Relaxed structures: Al2SbAs

The amount of Hg in Al2SbAs was varied, by putting it in place of one Al atom in cells of 40, 16 and 8 atoms. In each cell the atoms and the lattice relaxed.

Hg substituting for Al in Al2SbAs (P-4m2), 5% Hg, spin-polarized, relaxed in PBEsol (VASP):
{"group": "C2", "cell": {"a": 18.661, "b": 11.959, "c": 13.196, "beta": 134.71}, "sites": [["Al", "2a", 0, 0.9911, 0], ["Al", "2b", 0, 0.2596, 0.5], ["Al", "2b", 0, 0.7602, 0.5], ["Al", "4c", 0.0962, 0.4895, 0.7995], ["Al", "4c", 0.1002, 0.7628, 0.3009], ["Al", "4c", 0.102, 0.9916, 0.8023], ["Al", "4c", 0.1035, 0.2563, 0.3038], ["Al", "4c", 0.1983, 0.9883, 0.5992], ["Al", "4c", 0.1991, 0.4905, 0.5992], ["Al", "4c", 0.2015, 0.7632, 0.1008], ["Al", "4c", 0.2018, 0.2571, 0.1018], ["As", "4c", 0.0475, 0.8772, 0.3978], ["As", "4c", 0.0515, 0.3734, 0.4005], ["As", "4c", 0.1505, 0.8772, 0.2004], ["As", "4c", 0.1591, 0.3672, 0.2115], ["As", "4c", 0.2474, 0.3771, 0.9989], ["Hg", "2a", 0, 0.4829, 0], ["Sb", "4c", 0.0495, 0.126, 0.8995], ["Sb", "4c", 0.0508, 0.6328, 0.8996], ["Sb", "4c", 0.1476, 0.6233, 0.6996], ["Sb", "4c", 0.1508, 0.1264, 0.7005], ["Sb", "4c", 0.2473, 0.623, 0.4951]]}

Hg substituting for Al in Al2SbAs (P-4m2), 12.5% Hg, relaxed in PBEsol (VASP):
16
Lattice="6.0145 0 6.0145 5.8402 0 -5.8402 -0.0871 6.0203 -5.9273" pbc="T T T"
Sb 7.33 4.449 -7.33
Al 5.84 0.1 -5.84
Sb 4.351 4.449 -4.351
As 7.335 1.486 -4.345
Sb 10.301 4.488 -4.287
Al 2.92 0.133 -2.92
Al 5.881 2.897 -2.872
Al 8.847 0.157 -2.833
As 4.352 1.541 -1.488
Sb 7.394 4.488 -1.379
As 10.36 1.486 -1.321
Al 2.968 2.897 0.041
Hg 5.927 0.218 0.087
Al 8.887 2.897 0.133
As 7.503 1.541 1.663
Al 5.974 2.897 3.047

Hg substituting for Al in Al2SbAs (P-4m2), 25% Hg, relaxed in PBEsol (VASP):
8
Lattice="-5.8385 0 -0.2717 0.2717 0 5.8385 2.7834 6.2755 -2.7834" pbc="T T T"
Sb 1.499 4.579 -1.499
Al -2.919 3.029 -0.136
Al 0 0.287 0
As -4.367 1.575 1.2
Sb -1.499 4.579 1.499
Hg -2.783 0.173 2.783
Al 0.136 3.029 2.919
As -1.2 1.575 4.367
